Relaxed structures: Ti2Ni2Zn3

In Ti2Ni2Zn3, one Ni atom in 8 was replaced by Mn, Co or Pt. All runs used one cell of 28 atoms, in which the atoms and the lattice relaxed.

Ti2Ni2Zn3 (R-3m), relaxed in PBEsol:
{"group": "R-3m", "cell": {"a": 4.207, "c": 18.541}, "sites": [["Ni", "6c", 0, 0, 0.2638], ["Ti", "6c", 0, 0, 0.396], ["Zn", "3a", 0, 0, 0], ["Zn", "6c", 0, 0, 0.1358]]}

Ti2Ni2Zn3 (R-3m), relaxed in r2SCAN+rVV10:
{"group": "R-3m", "cell": {"a": 4.211, "c": 18.586}, "sites": [["Ni", "6c", 0, 0, 0.2635], ["Ti", "6c", 0, 0, 0.3958], ["Zn", "3a", 0, 0, 0], ["Zn", "6c", 0, 0, 0.136]]}

Ti2Ni2Zn3 (R-3m), relaxed in HSE06:
{"group": "R-3m", "cell": {"a": 4.24, "c": 18.76}, "sites": [["Ni", "6c", 0, 0, 0.2641], ["Ti", "6c", 0, 0, 0.3951], ["Zn", "3a", 0, 0, 0], ["Zn", "6c", 0, 0, 0.136]]}

Ti2Ni2Zn3 (R-3m), relaxed in HSE12:
{"group": "R-3m", "cell": {"a": 4.232, "c": 18.736}, "sites": [["Ni", "6c", 0, 0, 0.264], ["Ti", "6c", 0, 0, 0.3951], ["Zn", "3a", 0, 0, 0], ["Zn", "6c", 0, 0, 0.1361]]}

Mn substituting for Ni in Ti2Ni2Zn3 (R-3m), 1 in 8, relaxed in r2SCAN:
{"group": "R3m", "cell": {"a": 8.477, "c": 18.65}, "sites": [["Mn", "3a", 0, 0, 0.2614], ["Ni", "3a", 0, 0, 0.737], ["Ni", "9b", 0.0023, 0.5011, 0.2635], ["Ni", "9b", 0.0039, 0.502, 0.7383], ["Ti", "3a", 0, 0, 0.3879], ["Ti", "3a", 0, 0, 0.604], ["Ti", "9b", 0.0008, 0.5004, 0.396], ["Ti", "9b", 0.1676, 0.3352, 0.9391], ["Zn", "3a", 0, 0, 0.1337], ["Zn", "3a", 0, 0, 0.8642], ["Zn", "3a", 0, 0, 0.9992], ["Zn", "9b", 0.003, 0.5015, 0.8651], ["Zn", "9b", 0.0058, 0.5029, 0.1357], ["Zn", "9b", 0.1672, 0.3344, 0.3332]]}

Mn substituting for Ni in Ti2Ni2Zn3 (R-3m), 1 in 8, relaxed in PBEsol:
{"group": "R3m", "cell": {"a": 8.435, "c": 18.531}, "sites": [["Mn", "3a", 0, 0, 0.2615], ["Ni", "3a", 0, 0, 0.7363], ["Ni", "9b", 0.0015, 0.5008, 0.2641], ["Ni", "9b", 0.0034, 0.5017, 0.7378], ["Ti", "3a", 0, 0, 0.3879], ["Ti", "3a", 0, 0, 0.6025], ["Ti", "9b", 0.0005, 0.5002, 0.3971], ["Ti", "9b", 0.1679, 0.3357, 0.9387], ["Zn", "3a", 0, 0, 0.1332], ["Zn", "3a", 0, 0, 0.864], ["Zn", "3a", 0, 0, 0.9989], ["Zn", "9b", 0.0035, 0.5017, 0.8652], ["Zn", "9b", 0.0066, 0.5033, 0.1357], ["Zn", "9b", 0.168, 0.3359, 0.3334]]}

Mn substituting for Ni in Ti2Ni2Zn3 (R-3m), 1 in 8, relaxed in r2SCAN+rVV10:
{"group": "R3m", "cell": {"a": 8.447, "c": 18.564}, "sites": [["Mn", "3a", 0, 0, 0.2614], ["Ni", "3a", 0, 0, 0.7369], ["Ni", "9b", 0.0022, 0.5011, 0.2637], ["Ni", "9b", 0.0037, 0.5018, 0.7381], ["Ti", "3a", 0, 0, 0.3886], ["Ti", "3a", 0, 0, 0.6035], ["Ti", "9b", 0.0007, 0.5004, 0.3966], ["Ti", "9b", 0.1675, 0.3351, 0.9386], ["Zn", "3a", 0, 0, 0.1336], ["Zn", "3a", 0, 0, 0.8641], ["Zn", "3a", 0, 0, 0.9992], ["Zn", "9b", 0.0028, 0.5014, 0.865], ["Zn", "9b", 0.0057, 0.5029, 0.1357], ["Zn", "9b", 0.1672, 0.3344, 0.3333]]}

Mn substituting for Ni in Ti2Ni2Zn3 (R-3m), 1 in 8, relaxed in HSE06:
{"group": "R3m", "cell": {"a": 8.513, "c": 18.72}, "sites": [["Mn", "3a", 0, 0, 0.2626], ["Ni", "3a", 0, 0, 0.737], ["Ni", "9b", 0.0034, 0.5017, 0.2643], ["Ni", "9b", 0.0058, 0.5029, 0.7376], ["Ti", "3a", 0, 0, 0.3872], ["Ti", "3a", 0, 0, 0.6055], ["Ti", "9b", 0.0012, 0.5006, 0.3952], ["Ti", "9b", 0.1682, 0.3364, 0.9389], ["Zn", "3a", 0, 0, 0.1348], ["Zn", "3a", 0, 0, 0.8645], ["Zn", "3a", 0, 0, 0.9997], ["Zn", "9b", 0.0006, 0.5003, 0.9997], ["Zn", "9b", 0.0016, 0.5008, 0.865], ["Zn", "9b", 0.0054, 0.5027, 0.1355]]}

Mn substituting for Ni in Ti2Ni2Zn3 (R-3m), 1 in 8, relaxed in HSE12:
{"group": "R3m", "cell": {"a": 8.5, "c": 18.691}, "sites": [["Mn", "3a", 0, 0, 0.2626], ["Ni", "3a", 0, 0, 0.7375], ["Ni", "9b", 0.0041, 0.502, 0.2642], ["Ni", "9b", 0.0061, 0.5031, 0.7375], ["Ti", "3a", 0, 0, 0.3883], ["Ti", "3a", 0, 0, 0.6066], ["Ti", "9b", 0.0014, 0.5007, 0.3948], ["Ti", "9b", 0.1682, 0.3365, 0.9384], ["Zn", "3a", 0, 0, 0.1353], ["Zn", "3a", 0, 0, 0.8649], ["Zn", "3a", 0, 0, 0], ["Zn", "9b", 0, 0.5, 0.8649], ["Zn", "9b", 0.0023, 0.5012, 0.9995], ["Zn", "9b", 0.0042, 0.5021, 0.1355]]}

Co substituting for Ni in Ti2Ni2Zn3 (R-3m), 1 in 8, relaxed in r2SCAN:
{"group": "R3m", "cell": {"a": 8.45, "c": 18.666}, "sites": [["Co", "3a", 0, 0, 0.2636], ["Ni", "3a", 0, 0, 0.7365], ["Ni", "9b", 0.0003, 0.5002, 0.2634], ["Ni", "9b", 0.0015, 0.5007, 0.7376], ["Ti", "3a", 0, 0, 0.3889], ["Ti", "3a", 0, 0, 0.6028], ["Ti", "9b", 0.1668, 0.3335, 0.7295], ["Ti", "9b", 0.1681, 0.3362, 0.9386], ["Zn", "3a", 0, 0, 0.1356], ["Zn", "3a", 0, 0, 0.8638], ["Zn", "3a", 0, 0, 0.9995], ["Zn", "9b", 0.0028, 0.5014, 0.8646], ["Zn", "9b", 0.0042, 0.5021, 0.1359], ["Zn", "9b", 0.1684, 0.3368, 0.3334]]}

Co substituting for Ni in Ti2Ni2Zn3 (R-3m), 1 in 8, relaxed in PBEsol:
{"group": "R3m", "cell": {"a": 8.414, "c": 18.536}, "sites": [["Co", "3a", 0, 0, 0.2635], ["Ni", "3a", 0, 0, 0.7359], ["Ni", "9b", 0.0011, 0.5006, 0.7372], ["Ni", "9b", 0.1667, 0.3334, 0.5972], ["Ti", "3a", 0, 0, 0.3892], ["Ti", "3a", 0, 0, 0.6017], ["Ti", "9b", 0.1668, 0.3336, 0.7304], ["Ti", "9b", 0.168, 0.3361, 0.9382], ["Zn", "3a", 0, 0, 0.1353], ["Zn", "3a", 0, 0, 0.8639], ["Zn", "3a", 0, 0, 0.9994], ["Zn", "9b", 0.0032, 0.5016, 0.8648], ["Zn", "9b", 0.0047, 0.5024, 0.1358], ["Zn", "9b", 0.1687, 0.3375, 0.3334]]}

Co substituting for Ni in Ti2Ni2Zn3 (R-3m), 1 in 8, relaxed in r2SCAN+rVV10:
{"group": "R3m", "cell": {"a": 8.421, "c": 18.581}, "sites": [["Co", "3a", 0, 0, 0.2635], ["Ni", "3a", 0, 0, 0.7363], ["Ni", "9b", 0.0002, 0.5001, 0.2635], ["Ni", "9b", 0.0013, 0.5007, 0.7375], ["Ti", "3a", 0, 0, 0.3892], ["Ti", "3a", 0, 0, 0.6022], ["Ti", "9b", 0.1667, 0.3335, 0.7301], ["Ti", "9b", 0.168, 0.3361, 0.9382], ["Zn", "3a", 0, 0, 0.1356], ["Zn", "3a", 0, 0, 0.8638], ["Zn", "3a", 0, 0, 0.9995], ["Zn", "9b", 0.0029, 0.5015, 0.8646], ["Zn", "9b", 0.0044, 0.5022, 0.136], ["Zn", "9b", 0.1684, 0.3369, 0.3334]]}

Co substituting for Ni in Ti2Ni2Zn3 (R-3m), 1 in 8, relaxed in HSE06:
{"group": "R3m", "cell": {"a": 8.478, "c": 18.75}, "sites": [["Co", "3a", 0, 0, 0.2651], ["Ni", "3a", 0, 0, 0.7356], ["Ni", "9b", 0.0005, 0.5002, 0.2641], ["Ni", "9b", 0.0025, 0.5012, 0.737], ["Ti", "3a", 0, 0, 0.3865], ["Ti", "3a", 0, 0, 0.6018], ["Ti", "9b", 0.1669, 0.3337, 0.7297], ["Ti", "9b", 0.1685, 0.3371, 0.9391], ["Zn", "3a", 0, 0, 0.1362], ["Zn", "3a", 0, 0, 0.8636], ["Zn", "3a", 0, 0, 0.9994], ["Zn", "9b", 0.0034, 0.5017, 0.8647], ["Zn", "9b", 0.0055, 0.5028, 0.136], ["Zn", "9b", 0.1693, 0.3386, 0.3334]]}

Co substituting for Ni in Ti2Ni2Zn3 (R-3m), 1 in 8, relaxed in HSE12:
{"group": "R3m", "cell": {"a": 8.462, "c": 18.727}, "sites": [["Co", "3a", 0, 0, 0.2653], ["Ni", "3a", 0, 0, 0.7357], ["Ni", "9b", 0.0006, 0.5003, 0.264], ["Ni", "9b", 0.0027, 0.5014, 0.7371], ["Ti", "3a", 0, 0, 0.386], ["Ti", "3a", 0, 0, 0.6015], ["Ti", "9b", 0.1669, 0.3338, 0.7298], ["Ti", "9b", 0.1686, 0.3372, 0.9391], ["Zn", "3a", 0, 0, 0.1364], ["Zn", "3a", 0, 0, 0.8635], ["Zn", "3a", 0, 0, 0.9995], ["Zn", "9b", 0.0034, 0.5017, 0.8647], ["Zn", "9b", 0.0057, 0.5029, 0.136], ["Zn", "9b", 0.1695, 0.339, 0.3334]]}

Pt substituting for Ni in Ti2Ni2Zn3 (R-3m), 1 in 8, relaxed in r2SCAN:
{"group": "R3m", "cell": {"a": 8.504, "c": 18.83}, "sites": [["Ni", "3a", 0, 0, 0.7368], ["Ni", "9b", 0.0006, 0.5003, 0.2632], ["Ni", "9b", 0.0013, 0.5007, 0.737], ["Pt", "3a", 0, 0, 0.2608], ["Ti", "3a", 0, 0, 0.3996], ["Ti", "3a", 0, 0, 0.6069], ["Ti", "9b", 0.0002, 0.5001, 0.3942], ["Ti", "9b", 0.0095, 0.5047, 0.6066], ["Zn", "3a", 0, 0, 0.1296], ["Zn", "3a", 0, 0, 0.8632], ["Zn", "3a", 0, 0, 0.9996], ["Zn", "9b", 0.167, 0.334, 0.334], ["Zn", "9b", 0.168, 0.336, 0.469], ["Zn", "9b", 0.1708, 0.3416, 0.1972]]}

Pt substituting for Ni in Ti2Ni2Zn3 (R-3m), 1 in 8, relaxed in PBEsol:
{"group": "R3m", "cell": {"a": 8.466, "c": 18.696}, "sites": [["Ni", "3a", 0, 0, 0.7365], ["Ni", "9b", 0.001, 0.5005, 0.2635], ["Ni", "9b", 0.0015, 0.5008, 0.7366], ["Pt", "3a", 0, 0, 0.2614], ["Ti", "3a", 0, 0, 0.4007], ["Ti", "3a", 0, 0, 0.6064], ["Ti", "9b", 0.0002, 0.5001, 0.3948], ["Ti", "9b", 0.0095, 0.5047, 0.6057], ["Zn", "3a", 0, 0, 0.1296], ["Zn", "3a", 0, 0, 0.8634], ["Zn", "3a", 0, 0, 0.9995], ["Zn", "9b", 0, 0.5, 0.0007], ["Zn", "9b", 0.1682, 0.3363, 0.4689], ["Zn", "9b", 0.1706, 0.3412, 0.1974]]}

Pt substituting for Ni in Ti2Ni2Zn3 (R-3m), 1 in 8, relaxed in r2SCAN+rVV10:
{"group": "R3m", "cell": {"a": 8.475, "c": 18.745}, "sites": [["Ni", "3a", 0, 0, 0.7367], ["Ni", "9b", 0.0008, 0.5004, 0.2632], ["Ni", "9b", 0.0014, 0.5007, 0.7369], ["Pt", "3a", 0, 0, 0.2609], ["Ti", "3a", 0, 0, 0.4003], ["Ti", "3a", 0, 0, 0.6064], ["Ti", "9b", 0.0002, 0.5001, 0.3947], ["Ti", "9b", 0.0097, 0.5049, 0.6061], ["Zn", "3a", 0, 0, 0.1296], ["Zn", "3a", 0, 0, 0.8631], ["Zn", "3a", 0, 0, 0.9996], ["Zn", "9b", 0.1669, 0.3338, 0.334], ["Zn", "9b", 0.1681, 0.3361, 0.4691], ["Zn", "9b", 0.1707, 0.3415, 0.1971]]}

Pt substituting for Ni in Ti2Ni2Zn3 (R-3m), 1 in 8, relaxed in HSE06:
{"group": "R3m", "cell": {"a": 8.532, "c": 18.908}, "sites": [["Ni", "3a", 0, 0, 0.736], ["Ni", "9b", 0.0005, 0.5002, 0.264], ["Ni", "9b", 0.0014, 0.5007, 0.7362], ["Pt", "3a", 0, 0, 0.262], ["Ti", "3a", 0, 0, 0.3997], ["Ti", "3a", 0, 0, 0.6071], ["Ti", "9b", 0.0002, 0.5001, 0.3938], ["Ti", "9b", 0.0093, 0.5047, 0.6065], ["Zn", "3a", 0, 0, 0.1303], ["Zn", "3a", 0, 0, 0.8631], ["Zn", "3a", 0, 0, 0.9996], ["Zn", "9b", 0.0004, 0.5002, 0.0006], ["Zn", "9b", 0.168, 0.3361, 0.4691], ["Zn", "9b", 0.1701, 0.3402, 0.1971]]}

Pt substituting for Ni in Ti2Ni2Zn3 (R-3m), 1 in 8, relaxed in HSE12:
{"group": "R3m", "cell": {"a": 8.517, "c": 18.883}, "sites": [["Ni", "3a", 0, 0, 0.736], ["Ni", "9b", 0.0004, 0.5002, 0.264], ["Ni", "9b", 0.0014, 0.5007, 0.7362], ["Pt", "3a", 0, 0, 0.2621], ["Ti", "3a", 0, 0, 0.3999], ["Ti", "3a", 0, 0, 0.6072], ["Ti", "9b", 0.0003, 0.5001, 0.3938], ["Ti", "9b", 0.0095, 0.5048, 0.6065], ["Zn", "3a", 0, 0, 0.1303], ["Zn", "3a", 0, 0, 0.8631], ["Zn", "3a", 0, 0, 0.9996], ["Zn", "9b", 0.0006, 0.5003, 0.0006], ["Zn", "9b", 0.168, 0.3361, 0.4691], ["Zn", "9b", 0.17, 0.34, 0.1971]]}
